Relaxed structures: HfNi6Si6

Films of HfNi6Si6 with (10-11) faces were cut to different thicknesses. Each has the bulk's composition, and bare surfaces. Indices refer to the conventional cell of the ordered crystal (P6/mmm). The in-plane lattice was held at the bulk's, and all atoms relaxed.

HfNi6Si6 (P6/mmm), relaxed in PBEsol (VASP):
{"group": "P6/mmm", "cell": {"a": 4.885, "c": 7.525}, "sites": [["Hf", "1a", 0, 0, 0], ["Ni", "6i", 0, 0.5, 0.2502], ["Si", "2c", "1/3", "2/3", 0], ["Si", "2d", "1/3", "2/3", 0.5], ["Si", "2e", 0, 0, 0.3438]]}

The (10-11) surface of HfNi6Si6 (P6/mmm), 3.7 Å film, relaxed in r2SCAN (VASP):
13
Lattice="4.9002 0 0 -2.4501 8.6289 0 0 0 15.5357" pbc="T T F"
Ni 0 3.695 6.618
Si 2.45 4.403 6.552
Si 0 1.368 6.699
Ni -1.19 8.076 7.033
Ni 1.19 8.076 7.033
Si 0 6.086 7.176
Hf 2.45 2.072 7.768
Si 2.45 6.688 8.36
Ni -1.26 4.698 8.503
Ni 1.26 4.698 8.503
Si 0 2.777 8.836
Ni 0 0.45 8.917
Si 0 8.37 8.984

The (10-11) surface of HfNi6Si6 (P6/mmm), 3.7 Å film, relaxed in PBEsol (VASP):
13
Lattice="4.8849 0 0 -2.4425 8.6327 0 0 0 15.5357" pbc="T T F"
Ni 0 3.697 6.639
Si 2.442 4.422 6.57
Si 0 1.375 6.688
Ni -1.189 8.078 7.011
Ni 1.189 8.078 7.011
Si 0 6.08 7.166
Hf 2.442 2.073 7.768
Si 2.442 6.699 8.37
Ni -1.254 4.701 8.525
Ni 1.254 4.701 8.525
Si 0 2.771 8.848
Ni 0 0.449 8.896
Si 0 8.357 8.966

The (10-11) surface of HfNi6Si6 (P6/mmm), 7.4 Å film, relaxed in r2SCAN (VASP):
26
Lattice="4.9002 0 0 -2.4501 8.6289 0 0 0 19.2234" pbc="T T F"
Si 0 1.327 6.68
Si 2.45 4.469 6.661
Ni 0 3.686 6.792
Si 0 6.03 6.996
Ni -1.154 8.091 6.998
Ni 1.154 8.091 6.998
Hf 2.45 2.03 7.67
Si 2.45 6.573 8.041
Ni -1.196 4.668 8.749
Ni 1.196 4.668 8.749
Ni 0 0.183 8.913
Si 0 2.673 8.9
Si 0 8.463 9.11
Si 0 6.383 10.114
Si 2.45 3.543 10.324
Ni 2.45 6.034 10.31
Ni 1.254 1.549 10.474
Ni 3.646 1.549 10.474
Si 2.45 8.273 11.183
Hf 0 4.187 11.554
Si 2.45 0.187 12.227
Ni -1.154 6.755 12.225
Ni 1.154 6.755 12.225
Ni 2.45 2.531 12.431
Si 2.45 4.889 12.543
Si 0 1.747 12.563

The (10-11) surface of HfNi6Si6 (P6/mmm), 7.4 Å film, relaxed in PBEsol (VASP):
26
Lattice="4.8849 0 0 -2.4425 8.6327 0 0 0 19.2234" pbc="T T F"
Si 0 1.352 6.668
Si 2.442 4.488 6.671
Ni 0 3.703 6.798
Si 0 6.056 7.018
Ni -1.154 8.109 6.997
Ni 1.154 8.109 6.997
Hf 2.442 2.036 7.67
Si 2.442 6.607 8.088
Ni -1.193 4.676 8.75
Ni 1.193 4.676 8.75
Ni 0 0.223 8.894
Si 0 2.688 8.905
Si 0 8.467 9.102
Si 0 6.385 10.121
Si 2.442 3.532 10.319
Ni 2.442 5.997 10.329
Ni 1.25 1.543 10.473
Ni 3.635 1.543 10.473
Si 2.442 8.245 11.136
Hf 0 4.184 11.553
Si 2.442 0.164 12.205
Ni -1.154 6.743 12.226
Ni 1.154 6.743 12.226
Ni 2.442 2.516 12.426
Si 0 1.732 12.552
Si 2.442 4.868 12.555

The (10-11) surface of HfNi6Si6 (P6/mmm), 11.1 Å film, relaxed in r2SCAN (VASP):
39
Lattice="4.9002 0 0 -2.4501 8.6289 0 0 0 22.9111" pbc="T T F"
Si 0 1.364 6.597
Si 2.45 4.548 6.661
Ni 0 3.705 6.777
Ni -1.165 8.075 6.997
Ni 1.165 8.075 6.997
Si 0 6.048 7.053
Hf 2.45 2.054 7.608
Si 2.45 6.642 8.207
Ni -1.203 4.699 8.737
Ni 1.203 4.699 8.737
Ni 0 0.356 8.803
Si 0 2.704 8.891
Si 0 8.479 9.073
Si 0 6.401 10.149
Si 2.45 3.488 10.289
Ni 1.227 1.517 10.523
Ni 3.673 1.517 10.523
Ni 2.45 5.88 10.473
Si 2.45 8.149 10.918
Hf 0 4.144 11.456
Si 2.45 0.14 11.993
Ni 2.45 2.409 12.438
Ni -1.227 6.771 12.388
Ni 1.227 6.771 12.388
Si 2.45 4.801 12.622
Si 0 1.888 12.762
Si 2.45 8.439 13.838
Si 0 5.584 14.02
Ni 0 7.933 14.108
Ni 1.203 3.59 14.175
Ni 3.698 3.59 14.175
Si 2.45 1.647 14.704
Hf 2.45 6.235 15.303
Ni 1.165 0.214 15.914
Ni 3.735 0.214 15.914
Si 0 2.241 15.858
Ni 0 4.584 16.134
Si 2.45 3.741 16.25
Si 0 6.925 16.314

The (10-11) surface of HfNi6Si6 (P6/mmm), 11.1 Å film, relaxed in PBEsol (VASP):
39
Lattice="4.8849 0 0 -2.4425 8.6327 0 0 0 22.9111" pbc="T T F"
Si 0 1.38 6.592
Si 2.442 4.56 6.668
Ni 0 3.713 6.79
Ni -1.165 8.092 6.995
Ni 1.165 8.092 6.995
Si 0 6.07 7.066
Hf 2.442 2.061 7.616
Si 2.442 6.684 8.254
Ni -1.2 4.722 8.735
Ni 1.2 4.722 8.735
Ni 0 0.384 8.795
Si 0 2.726 8.906
Si 0 8.487 9.067
Si 0 6.407 10.158
Si 2.442 3.486 10.272
Ni 1.224 1.516 10.525
Ni 3.661 1.516 10.525
Ni 2.442 5.862 10.492
Si 2.442 8.143 10.898
Hf 0 4.146 11.456
Si 2.442 0.15 12.013
Ni 2.442 2.431 12.419
Ni -1.224 6.776 12.386
Ni 1.224 6.776 12.386
Si 2.442 4.807 12.64
Si 0 1.886 12.754
Si 2.442 8.438 13.844
Si 0 5.566 14.006
Ni 0 7.908 14.116
Ni 1.2 3.571 14.176
Ni 3.685 3.571 14.176
Si 2.442 1.609 14.657
Hf 2.442 6.232 15.295
Si 0 2.223 15.845
Ni 1.165 0.2 15.916
Ni 3.72 0.2 15.916
Ni 0 4.579 16.122
Si 2.442 3.733 16.243
Si 0 6.912 16.319
